Computed properties of InGaTlSb3 (Cc)

This crystal was built from InGaAlP3 (Cc; itself made from InP by substitution) by replacing P by As, then replacing As by Sb, then replacing Al by Tl.

Structure relaxed by r2SCAN in a DFT program. Relaxed separately: PBEsol, the machine-learned potential PET-MAD-S 1.6 and the hybrid HISS.

Computing times, on virtual CPUs of a shared Intel Xeon server
Method | k-points | One run
r2SCAN | 4×4×4 | 3.9 min on 2 CPUs
PBEsol | 4×4×4 | 2.6 min on 2 CPUs
r2SCAN+D4 | 4×4×4 | 2 min on 2 CPUs
HSE06 | 2×2×2 | 3.7 min on 1 CPU
HISS | 2×2×2 | 4.2 min on 1 CPU
PET-MAD-S 1.6 | n/a | under 1 s on 1 CPU
One run is the wall time to compute the 12-atom cell from scratch, at fixed geometry with those k-points, plus any analysis of its bands, orbitals and charges, which differs between methods. Semilocal runs correct the energies, forces and stresses of HSE06 and HISS for a coarse k-mesh, and a single run's time leaves them out.

Spin-orbit coupling is left out of the properties listed below, though the crystal holds Sb and Tl. HISS is a doubly range-separated hybrid on PBE, with exact exchange only at middle range. A review of the runs doubts the volume per atom and band gap from HISS, as the result may have an error that comes from the set-up or the analysis.

The crystal is monoclinic (Cc). Its primitive cell in extended XYZ format, in Å:
12
Lattice="3.9598 -6.8466 -0.0128 3.9598 6.8466 -0.0128 -2.664 0 7.4598" pbc="T T T"
Tl 4.611 1.181 3.709
Tl 3.279 -1.181 7.439
Sb 2.103 -3.39 2.693
Sb 0.771 3.39 6.423
Sb 1.877 1.225 2.818
Sb 4.548 1.267 6.577
Sb 5.88 -1.267 2.847
Sb 0.545 -1.225 6.548
Ga -0.679 -3.408 7.449
Ga 0.653 3.408 3.719
In -0.68 1.174 7.453
In 0.652 -1.174 3.723

Tl has 4 Sb at 2.87 to 2.89 Å; In has 4 Sb at 2.82 to 2.84 Å; Ga has 4 Sb at 2.66 to 2.71 Å.

At 0 K, r2SCAN finds no imaginary vibration at the zone centre.

Property | r2SCAN | PBEsol | PET-MAD-S 1.6 | HISS
Band gap (eV) | 0.00 | 0.00 | n/a | 0.28
Formation energy (eV/atom) | −0.116 | 0.004 | −0.122 | n/a
Volume per atom (Å³) | 33.67 | 33.12 | 33.64 | 32.37
Bulk modulus (GPa) | n/a | 43 | 43 | n/a
Shear modulus (GPa) | n/a | 20 | 21 | n/a
Debye temperature from elasticity (K) | n/a | 183 | 188 | n/a

It has no band gap in r2SCAN. It has none in HSE06 either.